Relaxed structures: DyMoB4

Films of DyMoB4 with (010) faces were cut to different thicknesses. Each has the bulk's composition, and bare surfaces. The in-plane lattice was held at the bulk's, and all atoms relaxed.

DyMoB4 (Pbam), spin-polarized, relaxed in PBEsol (our DFT code):
{"group": "Pbam", "cell": {"a": 5.973, "b": 11.566, "c": 3.563}, "sites": [["B", "4h", 0.0227, 0.694, 0.5], ["B", "4h", 0.1154, 0.5478, 0.5], ["B", "4h", 0.1325, 0.9671, 0.5], ["B", "4h", 0.2118, 0.8131, 0.5], ["Dy", "4g", 0.1284, 0.1501, 0], ["Mo", "4g", 0.1296, 0.4154, 0]]}

DyMoB4 (Pbam), spin-polarized, relaxed in r2SCAN (VASP):
{"group": "Pbam", "cell": {"a": 6.014, "b": 11.631, "c": 3.619}, "sites": [["B", "4h", 0.0234, 0.6936, 0.5], ["B", "4h", 0.1143, 0.5476, 0.5], ["B", "4h", 0.1334, 0.9679, 0.5], ["B", "4h", 0.2132, 0.8139, 0.5], ["Dy", "4g", 0.1274, 0.1498, 0], ["Mo", "4g", 0.1291, 0.4164, 0]]}

The (010) surface of DyMoB4 (Pbam), 5.8 Å film, spin-polarized, relaxed in PBEsol (our DFT code):
12
Lattice="3.5628 0 0 0 5.9727 0 0 0 17.4864" pbc="T T F"
B 1.781 3.029 6.652
B 1.781 4.71 6.709
Dy 0 0.734 7.021
Mo 0 3.764 7.66
B 1.781 2.257 8.157
B 1.781 5.192 8.425
B 1.781 0.781 9.061
B 1.781 3.715 9.329
Mo 0 2.209 9.826
Dy 0 5.239 10.466
B 1.781 1.263 10.777
B 1.781 2.944 10.834

The (010) surface of DyMoB4 (Pbam), 11.6 Å film, spin-polarized, relaxed in PBEsol (our DFT code):
24
Lattice="3.5628 0 0 0 5.9727 0 0 0 23.2688" pbc="T T F"
B 1.781 2.973 6.63
B 1.781 4.655 6.729
Dy 0 0.742 7.017
Mo 0 3.761 7.657
B 1.781 2.252 8.195
B 1.781 5.189 8.413
B 1.781 0.784 9.125
B 1.781 3.667 9.322
Mo 0 2.225 9.709
Dy 0 5.201 10.48
B 1.781 1.266 10.905
B 1.781 3.122 10.992
B 1.781 0.135 12.277
B 1.781 4.253 12.364
Dy 0 2.215 12.788
Mo 0 5.211 13.56
B 1.781 0.681 13.947
B 1.781 3.77 14.144
B 1.781 2.203 14.855
B 1.781 5.238 15.073
Mo 0 0.774 15.612
Dy 0 3.729 16.252
B 1.781 1.668 16.54
B 1.781 5.959 16.639
